Relaxed structures: AlF3

In AlF3, one Al atom in 8 was replaced by Mg or Ti. All runs used one cell of 32 atoms, in which the atoms and the lattice relaxed.

AlF3 (Pm-3m), relaxed in PBE (Quantum ESPRESSO):
{"group": "Pm-3m", "cell": {"a": 3.649}, "sites": [["Al", "1a", 0, 0, 0], ["F", "3d", 0, 0, 0.5]]}

AlF3 (Pm-3m), relaxed in rSCAN (GPAW):
{"group": "Pm-3m", "cell": {"a": 3.606}, "sites": [["Al", "1a", 0, 0, 0], ["F", "3d", 0, 0, 0.5]]}

Mg substituting for Al in AlF3 (Pm-3m), 1 in 8, spin-polarized, relaxed in PBE (Quantum ESPRESSO):
32
Lattice="5.2082 3.0083 4.253 -0.0013 6.0202 -4.2539 -5.2113 3.0115 4.2544" pbc="T T T"
F -1.302 6.829 -3.071
F 3.769 8.202 -1.019
F -1.301 5.268 1.057
F 1.3 5.269 1.059
F -5.127 7.473 1.145
F -0.002 7.521 1.056
Al -0.002 6.02 2.119
F 1.224 2.228 3.138
F 5.122 4.567 3.093
F -2.668 8.982 3.142
F -1.357 2.303 3.245
F -0.002 4.519 3.182
F -3.9 6.711 3.244
F -1.304 6.771 3.179
F 1.296 6.772 3.181
F 3.892 6.801 3.174
F 2.582 9.027 3.208
Al -0.002 3.01 4.246
Al -2.608 7.526 4.246
Al 2.602 7.524 4.246
F 1.354 3.716 5.247
F -1.316 8.34 5.249
F -3.773 3.837 5.258
F 2.622 6.021 5.284
F 1.312 8.247 5.317
F -1.227 3.791 5.355
F -2.547 6.07 5.35
Al -2.607 4.516 6.373
Al 2.603 4.514 6.373
Al -0.004 9.03 6.373
F 1.298 5.21 7.309
Mg -0.003 6.02 8.5

Ti substituting for Al in AlF3 (Pm-3m), 1 in 8, spin-polarized, relaxed in PBE (Quantum ESPRESSO) (doubtful):
{"group": "R-3", "cell": {"a": 10.278, "c": 12.741}, "sites": [["Al", "3a", 0, 0, 0], ["Al", "9d", 0, 0.5, 0.5], ["Al", "9e", 0, 0.5, 0], ["F", "18f", 0.0115, 0.2352, 0.7392], ["F", "18f", 0.0134, 0.2761, 0.2365], ["F", "18f", 0.0447, 0.1722, 0.4105], ["F", "18f", 0.0826, 0.9152, 0.9171], ["Ti", "3b", 0, 0, 0.5]]}
